Relaxed structures: TaSiC2

One point defect at a time was put into TaSiC2: Si-on-C antisite (site 5 of 6); Si interstitial. The perfect cell has 36 atoms. Its lattice was held, and the atoms relaxed.

A neutral Si-on-C antisite (site 5 of 6) in TaSiC2 (P3m1), 36-atom cell, relaxed in PBEsol (VASP):
{"group": "P31m", "cell": {"a": 5.549, "c": 16.409}, "sites": [["C", "1a", 0, 0, 0.1877], ["C", "2b", "1/3", "2/3", 0.1857], ["C", "2b", "1/3", "2/3", 0.5564], ["C", "3c", 0, 0.3339, 0.3647], ["C", "3c", 0, 0.3364, 0.8921], ["C", "3c", 0, 0.6522, 0.7103], ["C", "3c", 0, 0.6676, 0.0391], ["Si", "1a", 0, 0, 0.5661], ["Si", "1a", 0, 0, 0.7126], ["Si", "2b", "1/3", "2/3", 0.6704], ["Si", "3c", 0, 0.3344, 0.0061], ["Si", "3c", 0, 0.6671, 0.1565], ["Ta", "1a", 0, 0, 0.3183], ["Ta", "2b", "1/3", "2/3", 0.3164], ["Ta", "3c", 0, 0.3721, 0.4901], ["Ta", "3c", 0, 0.6729, 0.8396]]}

A neutral Si interstitial in TaSiC2 (P3m1), 36-atom cell, relaxed in PBEsol (VASP):
37
Lattice="4.806 2.7747 0 4.806 -2.7747 0 0 0 -16.4094" pbc="T T T"
Si 6.408 0.048 -16.255
Si 4.812 -2.75 -16.245
Si 3.198 0.025 -16.245
C 1.602 -0.891 -15.681
C 4.809 -0.892 -15.718
C 8.007 -0.892 -15.718
Si 1.602 -0.881 -13.775
Si 4.803 -0.875 -13.8
Si 8.012 -0.875 -13.8
C 3.216 -1.809 -13.295
C 6.408 -1.79 -13.303
C 4.794 0.966 -13.295
Ta 3.173 -1.755 -11.156
Ta 6.408 -1.812 -11.189
Ta 4.837 1.02 -11.156
C 4.787 -2.671 -10.403
C 6.408 0.032 -10.398
C 3.223 0.104 -10.403
Ta 4.575 -2.592 -8.371
Ta 6.408 -0.075 -8.365
Ta 3.435 0.183 -8.371
C 1.602 0.85 -7.535
C 3.1 -1.691 -7.169
C 4.91 1.084 -7.169
Si 1.602 -0.739 -6.708
Si 3.314 -1.897 -5.306
Si 4.696 0.877 -5.306
C 6.408 1.847 -4.853
C 4.77 -0.887 -4.719
C 8.046 -0.887 -4.719
Si 6.408 -1.763 -4.596
Ta 1.602 -0.869 -2.646
Ta 4.824 -0.919 -2.538
Ta 7.992 -0.919 -2.538
C 0.033 -0.003 -1.696
C 3.171 -0.003 -1.696
C 6.408 0.054 -1.712
